Relaxed structures: BaPdIn

Films of BaPdIn with (10-10) faces were cut to different thicknesses. Each has the bulk's composition, and bare surfaces. Indices refer to the conventional cell of the ordered crystal (P-62m). The in-plane lattice was held at the bulk's, and all atoms relaxed.

BaPdIn (P-62m), relaxed in PBEsol:
{"group": "P-62m", "cell": {"a": 7.732, "c": 4.51}, "sites": [["Ba", "3f", 0, 0.4188, 0], ["In", "3g", 0, 0.7646, 0.5], ["Pd", "1a", 0, 0, 0], ["Pd", "2d", "1/3", "2/3", 0.5]]}

The (10-10) surface of BaPdIn (P-62m), 6.7 Å film, relaxed in r2SCAN:
9
Lattice="4.5373 0 0 0 7.9011 0 0 0 18.6092" pbc="T T F"
Ba 0 2.262 6.472
Pd 2.269 0.102 7.376
In 2.269 4.911 7.735
In 2.269 2.102 9.305
Pd 0 3.802 9.305
Ba 0 7.2 9.305
In 2.269 4.911 10.875
Pd 2.269 0.102 11.233
Ba 0 2.262 12.137

The (10-10) surface of BaPdIn (P-62m), 6.7 Å film, relaxed in PBEsol:
9
Lattice="4.51 0 0 0 7.732 0 0 0 18.6092" pbc="T T F"
Ba 0 2.174 6.524
Pd 2.255 0.061 7.414
In 2.255 4.847 7.707
In 2.255 2.082 9.305
Pd 0 3.769 9.305
Ba 0 7.048 9.305
In 2.255 4.847 10.902
Pd 2.255 0.061 11.196
Ba 0 2.174 12.085

The (10-10) surface of BaPdIn (P-62m), 13.4 Å film, relaxed in r2SCAN:
18
Lattice="4.5373 0 0 0 7.9011 0 0 0 25.3053" pbc="T T F"
Ba 0 2.161 6.26
Pd 2.269 0.071 7.324
In 2.269 5.08 7.589
In 2.269 2.349 8.899
Pd 0 3.988 9.206
Ba 0 7.298 9.274
In 2.269 4.872 10.837
Pd 2.269 7.586 11.811
Ba 0 2.149 11.922
Ba 0 6.1 13.383
Pd 2.269 3.636 13.495
In 2.269 0.922 14.469
Ba 0 3.347 16.031
Pd 0 0.037 16.1
In 2.269 6.3 16.406
In 2.269 1.129 17.716
Pd 2.269 4.022 17.982
Ba 0 6.112 19.045

The (10-10) surface of BaPdIn (P-62m), 13.4 Å film, relaxed in PBEsol:
18
Lattice="4.51 0 0 0 7.732 0 0 0 25.3053" pbc="T T F"
Ba 0 2.118 6.492
Pd 2.255 0.026 7.405
In 2.255 4.888 7.735
In 2.255 2.121 9.203
Pd 0 3.832 9.291
Ba 0 7.113 9.332
In 2.255 4.805 10.9
Pd 2.255 7.664 11.628
Ba 0 2.227 12.029
Ba 0 6.093 13.276
Pd 2.255 3.798 13.677
In 2.255 0.939 14.406
Ba 0 3.247 15.973
Pd 0 7.698 16.014
In 2.255 5.987 16.102
In 2.255 1.022 17.57
Pd 2.255 3.892 17.9
Ba 0 5.984 18.813

The (10-10) surface of BaPdIn (P-62m), 20.1 Å film, relaxed in r2SCAN:
27
Lattice="4.5373 0 0 0 7.9011 0 0 0 32.0014" pbc="T T F"
Ba 0 2.226 6.107
Pd 2.269 0.138 7.201
In 2.269 5.158 7.393
In 2.269 2.439 8.724
Pd 0 4.055 9.097
Ba 0 7.35 9.133
In 2.269 4.867 10.67
Pd 2.269 7.62 11.659
Ba 0 2.191 11.812
Ba 0 6.064 13.17
Pd 2.269 3.638 13.488
In 2.269 0.9 14.33
Ba 0 3.252 16.001
In 2.269 6.196 16.001
Pd 0 7.876 16.001
In 2.269 0.9 17.671
Pd 2.269 3.638 18.513
Ba 0 6.064 18.832
Ba 0 2.191 20.19
Pd 2.269 7.62 20.343
In 2.269 4.867 21.332
Pd 0 4.055 22.904
Ba 0 7.35 22.868
In 2.269 2.439 23.277
In 2.269 5.158 24.609
Pd 2.269 0.138 24.8
Ba 0 2.226 25.895

The (10-10) surface of BaPdIn (P-62m), 20.1 Å film, relaxed in PBEsol:
27
Lattice="4.51 0 0 0 7.732 0 0 0 32.0014" pbc="T T F"
Ba 0 2.127 6.497
Pd 2.255 0.024 7.403
In 2.255 4.874 7.732
In 2.255 2.085 9.232
Pd 0 3.82 9.286
Ba 0 7.099 9.321
In 2.255 4.779 10.879
Pd 2.255 0.01 11.561
Ba 0 2.255 12.064
Ba 0 6.113 13.214
Pd 2.255 3.847 13.71
In 2.255 0.922 14.413
Ba 0 3.236 16.001
In 2.255 5.912 16.001
Pd 0 7.726 16.001
In 2.255 0.922 17.588
Pd 2.255 3.847 18.291
Ba 0 6.113 18.788
Ba 0 2.255 19.938
Pd 2.255 0.01 20.44
In 2.255 4.779 21.122
Pd 0 3.82 22.716
Ba 0 7.099 22.68
In 2.255 2.085 22.77
In 2.255 4.874 24.269
Pd 2.255 0.024 24.599
Ba 0 2.127 25.504
